Computed properties of LiMgPdSn (P-42m)

LiMgPdSn was derived from LiMgPdSn (F-43m) by rearranging the Li and Pd atoms into a pattern of space group P-42m.

Method
Structure relaxed by r2SCAN in the program VASP. Relaxed separately: the machine-learned potential PET-OMat-S.

Computing times, on virtual CPUs of a shared Intel Xeon server
Method | k-points | One run
r2SCAN (VASP) | 5×5×5 | not given
r2SCAN (GPAW) | 5×5×5 | 19 min on 8 CPUs
PET-OMat-S | n/a | under 1 s on 1 CPU
One run is the wall time to compute the 16-atom cell from scratch, at fixed geometry with those k-points, plus any analysis of its bands, orbitals and charges, which differs between methods.

The density of states is a broadened average over interpolated bands, and can be 20% or more from the value at the Fermi level itself. The k-mesh alone can make changes of about 3% in the density of states, so its trend here is hardly resolved.

Structure
The crystal is tetragonal (P-42m). Its primitive cell in fractional coordinates:
a, b, c = 6.531, 6.531, 6.379 Å; α, β, γ = 90°, 90°, 90°
Li 0.75 0.75 0.75
Li 0.75 0.25 0.25
Li 0.25 0.75 0.25
Li 0.25 0.25 0.25
Pd 0.25 0.25 0.75
Pd 0.25 0.75 0.75
Pd 0.75 0.25 0.75
Pd 0.75 0.75 0.25
Mg 0.5014 0.5014 0.5123
Mg 0.5014 0.9986 0.9877
Mg 0.9986 0.5014 0.9877
Mg 0.9986 0.9986 0.5123
Sn 0.9998 0.9998 0.0033
Sn 0.9998 0.5002 0.4967
Sn 0.5002 0.9998 0.4967
Sn 0.5002 0.5002 0.0033

Properties
Property | Method and value
Formation energy (eV/atom) | r2SCAN gives −0.553, PET-OMat-S gives −0.539
Volume per atom (Å³) | r2SCAN gives 17.01, PET-OMat-S gives 17.48
Bulk modulus (GPa) | PET-OMat-S gives 67
Density of states within 0.4 eV of E_F (states/eV per atom) | r2SCAN gives 0.27

It has no band gap in r2SCAN, and the states at the Fermi level are mainly Pd d and Sn p.

Experiment
A sample of this composition has been made, with a cell that fits F-43m (Jomaa, 2023).

Stability
At 0 K, PET-OMat-S finds no imaginary vibration at the zone centre. In r2SCAN another ordering, of space group F-43m, lies 54 meV/atom lower.